Monoclinic La2Y2PSbBi2 from first principles

La2Y2PSbBi2 was built from La4PSbBi2 (P2/m) by replacing 50% of the La by Y in an ordered pattern.

How was it computed?
Structure relaxed by r2SCAN in our DFT code. Also run on that structure: MN15-L (VASP). Relaxed separately: PBEsol (our DFT code) and the machine-learned potential PET-MAD-S 1.6.

Computing times, on virtual CPUs of a shared AMD EPYC server
Method | k-points | One run
r2SCAN (our DFT code) | 6×9×6 | 2.5 min on 1 CPU
PBEsol (our DFT code) | 6×9×6 | 90 s on 1 CPU
MN15-L (VASP) | 6×9×6 | not given
r2SCAN+D3(BJ) (our DFT code) | 6×9×6 | 91 s on 2 CPUs
HSE06 (our DFT code) | 5×7×5 | 57 s on 6 CPUs
HISS (our DFT code) | 5×7×5 | 67 s on 6 CPUs
PET-MAD-S 1.6 | n/a | under 1 s on 1 CPU
One run is the wall time to compute the 8-atom cell from scratch, at fixed geometry with those k-points, plus any analysis of its bands, orbitals and charges, which differs between methods.

The formation energy's elemental references include orthorhombic P. MN15-L is a nonseparable meta-GGA of the Minnesota family, fitted mostly to molecules. The density of states is a broadened average over interpolated bands, and can be 20% or more from the value at the Fermi level itself. The k-mesh alone can make changes of about 3% in the density of states, so its trend here is hardly resolved.

Where are the atoms?
data_La2Y2PSbBi2
_symmetry_space_group_name_H-M 'P2/m'
_symmetry_Int_Tables_number 10
_cell_length_a 7.763
_cell_length_b 4.437
_cell_length_c 7.783
_cell_angle_alpha 90
_cell_angle_beta 109.73
_cell_angle_gamma 90
loop_
_atom_site_label
_atom_site_fract_x
_atom_site_fract_y
_atom_site_fract_z
P1 0.5 0 0.5
Sb1 0 0.5 0.5
Y1 0.2546 0 0.7387
La1 0.2667 0.5 0.2693
Bi1 0 0 0
Bi2 0.5 0.5 0

What does the calculation predict?
Property | r2SCAN | PBEsol | PET-MAD-S 1.6 | MN15-L
Formation energy (eV/atom) | −1.379 | −1.160 | −1.382 | n/a
Volume per atom (Å³) | 31.55 | 30.13 | 31.53 | n/a
Bulk modulus (GPa) | n/a | n/a | 52 | n/a
Density of states within 0.4 eV of E_F (states/eV per atom) | 0.15 | 0.24 | n/a | 0.20

It has no band gap in r2SCAN. It has none in HSE06 or HISS either.

What is known of its stability?
At 0 K, r2SCAN finds no imaginary vibration at the zone centre. Its r2SCAN energy of mixing from La4PSbBi2 and Y4PSbBi2 in the P2/m structure is +23 meV/atom.